Relaxed structures: Co4GeSi3

Biaxial strain was applied to Co4GeSi3 in the (0001) plane. Positive strain is tensile. Indices refer to the conventional cell of the ordered crystal (R3). On the cubic axes of the simpler crystal in which Si and Ge aren't told apart, (0001) is of the type {111}. The atoms and the rest of the lattice relaxed, so that the only stress is the imposed one.

Co4GeSi3 (R3), -0.75% biaxial strain in the (0001) plane, relaxed in PBE (GPAW):
{"group": "R3", "cell": {"a": 6.288, "c": 7.865}, "sites": [["Co", "3a", 0, 0, 0.6476], ["Co", "9b", 0.0211, 0.7611, 0.1165], ["Ge", "3a", 0, 0, 0.3441], ["Si", "9b", 0.1088, 0.3981, 0.5529]]}

Co4GeSi3 (R3), -1.5% biaxial strain in the (0001) plane, relaxed in PBE (GPAW):
{"group": "R3", "cell": {"a": 6.241, "c": 7.915}, "sites": [["Co", "3a", 0, 0, 0.6477], ["Co", "9b", 0.0217, 0.7622, 0.1162], ["Ge", "3a", 0, 0, 0.3445], ["Si", "9b", 0.109, 0.3982, 0.553]]}

Co4GeSi3 (R3), -2.25% biaxial strain in the (0001) plane, relaxed in PBE (GPAW):
{"group": "R3", "cell": {"a": 6.193, "c": 7.967}, "sites": [["Co", "3a", 0, 0, 0.6479], ["Co", "9b", 0.0222, 0.7632, 0.116], ["Ge", "3a", 0, 0, 0.3448], ["Si", "9b", 0.1092, 0.3983, 0.5531]]}

Co4GeSi3 (R3), -2.25% biaxial strain in the (0001) plane, relaxed in PBEsol (VASP):
{"group": "R3", "cell": {"a": 6.119, "c": 7.867}, "sites": [["Co", "3a", 0, 0, 0.6485], ["Co", "9b", 0.023, 0.7637, 0.1158], ["Ge", "3a", 0, 0, 0.3448], ["Si", "9b", 0.109, 0.3984, 0.5531]]}

Co4GeSi3 (R3), -2.25% biaxial strain in the (0001) plane, relaxed in SCAN (VASP):
{"group": "R3", "cell": {"a": 6.09, "c": 7.817}, "sites": [["Co", "3a", 0, 0, 0.6501], ["Co", "9b", 0.0245, 0.7645, 0.1153], ["Ge", "3a", 0, 0, 0.3446], ["Si", "9b", 0.1083, 0.3978, 0.5532]]}

Co4GeSi3 (R3), -2.25% biaxial strain in the (0001) plane, other dimensions held, relaxed in PBE (GPAW):
{"group": "R3", "cell": {"a": 6.193, "c": 7.818}, "sites": [["Co", "3a", 0, 0, 0.6486], ["Co", "9b", 0.0233, 0.7628, 0.116], ["Ge", "3a", 0, 0, 0.3447], ["Si", "9b", 0.1085, 0.3984, 0.5529]]}

Co4GeSi3 (R3), -2.25% biaxial strain in the (0001) plane, other dimensions held, relaxed in PBEsol (VASP):
{"group": "R3", "cell": {"a": 6.119, "c": 7.719}, "sites": [["Co", "3a", 0, 0, 0.6491], ["Co", "9b", 0.024, 0.7632, 0.1159], ["Ge", "3a", 0, 0, 0.3447], ["Si", "9b", 0.1084, 0.3985, 0.5528]]}
